Relaxed structures: Hf2GaC

In Hf2GaC, one Ga atom in 7 was replaced by Si, Ge or Sn. All runs used one cell of 28 atoms, in which the atoms and the lattice relaxed.

Hf2GaC (R3m), relaxed in BEEF-vdW (VASP):
{"group": "R3m", "cell": {"a": 3.274, "c": 21.308}, "sites": [["C", "3a", 0, 0, 0.3904], ["Ga", "3a", 0, 0, 0.5584], ["Hf", "3a", 0, 0, 0.7838], ["Hf", "3a", 0, 0, 0.9998]]}

Si substituting for Ga in Hf2GaC (R3m), 1 in 7, relaxed in r2SCAN (our DFT code):
{"group": "R3", "cell": {"a": 8.641, "c": 20.962}, "sites": [["C", "3a", 0, 0, 0.3219], ["C", "9b", 0.048, 0.2375, 0.9916], ["C", "9b", 0.1418, 0.7138, 0.324], ["Ga", "9b", 0.0319, 0.227, 0.8227], ["Ga", "9b", 0.1518, 0.7147, 0.1557], ["Hf", "3a", 0, 0, 0.7151], ["Hf", "3a", 0, 0, 0.9309], ["Hf", "9b", 0.048, 0.2365, 0.3808], ["Hf", "9b", 0.0483, 0.2384, 0.597], ["Hf", "9b", 0.1424, 0.7144, 0.7168], ["Hf", "9b", 0.1424, 0.7148, 0.9278], ["Si", "3a", 0, 0, 0.1556]]}

Si substituting for Ga in Hf2GaC (R3m), 1 in 7, relaxed in PBEsol (our DFT code):
{"group": "R3", "cell": {"a": 8.574, "c": 20.882}, "sites": [["C", "3a", 0, 0, 0.6778], ["C", "9b", 0.0473, 0.8087, 0.3428], ["C", "9b", 0.1435, 0.4289, 0.6756], ["Ga", "9b", 0.0491, 0.8159, 0.5109], ["Ga", "9b", 0.1386, 0.4343, 0.844], ["Hf", "3a", 0, 0, 0.0695], ["Hf", "3a", 0, 0, 0.2847], ["Hf", "9b", 0.0476, 0.8096, 0.9501], ["Hf", "9b", 0.0479, 0.8093, 0.7382], ["Hf", "9b", 0.1431, 0.4283, 0.0696], ["Hf", "9b", 0.1443, 0.4297, 0.2855], ["Si", "3a", 0, 0, 0.8443]]}

Si substituting for Ga in Hf2GaC (R3m), 1 in 7, relaxed in BEEF-vdW (VASP):
{"group": "R3", "cell": {"a": 8.658, "c": 21.129}, "sites": [["C", "3a", 0, 0, 0.3222], ["C", "9b", 0.048, 0.2377, 0.9912], ["C", "9b", 0.142, 0.7139, 0.324], ["Ga", "9b", 0.0377, 0.2327, 0.8226], ["Ga", "9b", 0.1491, 0.7161, 0.1558], ["Hf", "3a", 0, 0, 0.7149], ["Hf", "3a", 0, 0, 0.9308], ["Hf", "9b", 0.048, 0.2369, 0.3808], ["Hf", "9b", 0.0483, 0.2383, 0.5974], ["Hf", "9b", 0.1428, 0.7146, 0.9286], ["Hf", "9b", 0.1431, 0.7142, 0.7162], ["Si", "3a", 0, 0, 0.1556]]}

Si substituting for Ga in Hf2GaC (R3m), 1 in 7, relaxed in HSE06 (our DFT code):
{"group": "R3", "cell": {"a": 8.644, "c": 21.078}, "sites": [["C", "3a", 0, 0, 0.322], ["C", "9b", 0.0479, 0.2376, 0.9914], ["C", "9b", 0.1419, 0.7138, 0.324], ["Ga", "9b", 0.0347, 0.23, 0.8228], ["Ga", "9b", 0.1506, 0.7162, 0.1559], ["Hf", "3a", 0, 0, 0.7146], ["Hf", "3a", 0, 0, 0.9311], ["Hf", "9b", 0.048, 0.2367, 0.3804], ["Hf", "9b", 0.0483, 0.2384, 0.5975], ["Hf", "9b", 0.1426, 0.7147, 0.9286], ["Hf", "9b", 0.1427, 0.7143, 0.7161], ["Si", "3a", 0, 0, 0.1557]]}

Ge substituting for Ga in Hf2GaC (R3m), 1 in 7, relaxed in r2SCAN (our DFT code):
{"group": "R3", "cell": {"a": 8.647, "c": 21.003}, "sites": [["C", "3a", 0, 0, 0.3216], ["C", "9b", 0.048, 0.2374, 0.9918], ["C", "9b", 0.1419, 0.7138, 0.3239], ["Ga", "9b", 0.0297, 0.2239, 0.8227], ["Ga", "9b", 0.1521, 0.7131, 0.1557], ["Ge", "3a", 0, 0, 0.1556], ["Hf", "3a", 0, 0, 0.7148], ["Hf", "3a", 0, 0, 0.9313], ["Hf", "9b", 0.048, 0.2365, 0.3807], ["Hf", "9b", 0.0481, 0.2385, 0.597], ["Hf", "9b", 0.1417, 0.7147, 0.7166], ["Hf", "9b", 0.1418, 0.7151, 0.9282]]}

Ge substituting for Ga in Hf2GaC (R3m), 1 in 7, relaxed in PBEsol (our DFT code):
{"group": "R3", "cell": {"a": 8.579, "c": 20.92}, "sites": [["C", "3a", 0, 0, 0.322], ["C", "9b", 0.048, 0.2376, 0.9912], ["C", "9b", 0.1421, 0.714, 0.3237], ["Ga", "9b", 0.0354, 0.2289, 0.8226], ["Ga", "9b", 0.1497, 0.7141, 0.1558], ["Ge", "3a", 0, 0, 0.1557], ["Hf", "3a", 0, 0, 0.715], ["Hf", "3a", 0, 0, 0.9309], ["Hf", "9b", 0.0479, 0.2369, 0.3811], ["Hf", "9b", 0.0479, 0.2384, 0.5971], ["Hf", "9b", 0.142, 0.7149, 0.9287], ["Hf", "9b", 0.1422, 0.7147, 0.7163]]}

Ge substituting for Ga in Hf2GaC (R3m), 1 in 7, relaxed in BEEF-vdW (VASP):
{"group": "R3", "cell": {"a": 8.666, "c": 21.188}, "sites": [["C", "3a", 0, 0, 0.9636], ["C", "9b", 0.0473, 0.8088, 0.6286], ["C", "9b", 0.1436, 0.429, 0.9611], ["Ga", "9b", 0.0479, 0.8156, 0.7966], ["Ga", "9b", 0.1401, 0.4373, 0.1297], ["Ge", "3a", 0, 0, 0.13], ["Hf", "3a", 0, 0, 0.3545], ["Hf", "3a", 0, 0, 0.5712], ["Hf", "9b", 0.048, 0.8089, 0.2366], ["Hf", "9b", 0.0482, 0.8088, 0.0232], ["Hf", "9b", 0.1429, 0.4283, 0.355], ["Hf", "9b", 0.1443, 0.4297, 0.5717]]}

Ge substituting for Ga in Hf2GaC (R3m), 1 in 7, relaxed in HSE06 (our DFT code):
{"group": "R3", "cell": {"a": 8.65, "c": 21.119}, "sites": [["C", "3a", 0, 0, 0.3219], ["C", "9b", 0.0479, 0.2375, 0.9915], ["C", "9b", 0.1421, 0.7139, 0.3239], ["Ga", "9b", 0.0331, 0.2274, 0.8228], ["Ga", "9b", 0.1507, 0.7146, 0.1558], ["Ge", "3a", 0, 0, 0.1557], ["Hf", "3a", 0, 0, 0.7144], ["Hf", "3a", 0, 0, 0.9314], ["Hf", "9b", 0.048, 0.2367, 0.3804], ["Hf", "9b", 0.0481, 0.2384, 0.5975], ["Hf", "9b", 0.142, 0.7147, 0.7157], ["Hf", "9b", 0.142, 0.7149, 0.929]]}

Sn substituting for Ga in Hf2GaC (R3m), 1 in 7, relaxed in r2SCAN (our DFT code):
{"group": "R3", "cell": {"a": 8.659, "c": 21.248}, "sites": [["C", "3a", 0, 0, 0.9624], ["C", "9b", 0.048, 0.8102, 0.6287], ["C", "9b", 0.1434, 0.4291, 0.9611], ["Ga", "9b", 0.0435, 0.8135, 0.7966], ["Ga", "9b", 0.1437, 0.4407, 0.1297], ["Hf", "3a", 0, 0, 0.3546], ["Hf", "3a", 0, 0, 0.5716], ["Hf", "9b", 0.0485, 0.8073, 0.0217], ["Hf", "9b", 0.049, 0.8071, 0.238], ["Hf", "9b", 0.1425, 0.4285, 0.3556], ["Hf", "9b", 0.1432, 0.4291, 0.5713], ["Sn", "3a", 0, 0, 0.1298]]}

Sn substituting for Ga in Hf2GaC (R3m), 1 in 7, relaxed in PBEsol (our DFT code):
{"group": "R3", "cell": {"a": 8.593, "c": 21.156}, "sites": [["C", "3a", 0, 0, 0.4661], ["C", "9b", 0.0475, 0.2376, 0.1338], ["C", "9b", 0.1437, 0.7148, 0.4663], ["Ga", "9b", 0.0391, 0.2286, 0.9655], ["Ga", "9b", 0.1459, 0.7108, 0.2987], ["Hf", "3a", 0, 0, 0.0739], ["Hf", "3a", 0, 0, 0.8572], ["Hf", "9b", 0.0474, 0.2377, 0.5241], ["Hf", "9b", 0.0474, 0.2383, 0.7398], ["Hf", "9b", 0.1407, 0.7155, 0.8572], ["Hf", "9b", 0.1408, 0.715, 0.0738], ["Sn", "3a", 0, 0, 0.2988]]}

Sn substituting for Ga in Hf2GaC (R3m), 1 in 7, relaxed in BEEF-vdW (VASP):
{"group": "R3", "cell": {"a": 8.68, "c": 21.427}, "sites": [["C", "3a", 0, 0, 0.0377], ["C", "9b", 0.0475, 0.2377, 0.7052], ["C", "9b", 0.1438, 0.7148, 0.0379], ["Ga", "9b", 0.0401, 0.2294, 0.5369], ["Ga", "9b", 0.1458, 0.7111, 0.8701], ["Hf", "3a", 0, 0, 0.4282], ["Hf", "3a", 0, 0, 0.6456], ["Hf", "9b", 0.0474, 0.2378, 0.0951], ["Hf", "9b", 0.0474, 0.2382, 0.3116], ["Hf", "9b", 0.1407, 0.7155, 0.4281], ["Hf", "9b", 0.1408, 0.715, 0.6456], ["Sn", "3a", 0, 0, 0.8702]]}

Sn substituting for Ga in Hf2GaC (R3m), 1 in 7, relaxed in HSE06 (our DFT code):
{"group": "R3", "cell": {"a": 8.663, "c": 21.353}, "sites": [["C", "3a", 0, 0, 0.9625], ["C", "9b", 0.048, 0.8102, 0.6287], ["C", "9b", 0.1433, 0.429, 0.9613], ["Ga", "9b", 0.0445, 0.8134, 0.7965], ["Ga", "9b", 0.143, 0.4392, 0.1296], ["Hf", "3a", 0, 0, 0.3542], ["Hf", "3a", 0, 0, 0.572], ["Hf", "9b", 0.0484, 0.8075, 0.0212], ["Hf", "9b", 0.0488, 0.8075, 0.2386], ["Hf", "9b", 0.1426, 0.4285, 0.355], ["Hf", "9b", 0.1432, 0.4291, 0.5719], ["Sn", "3a", 0, 0, 0.1298]]}
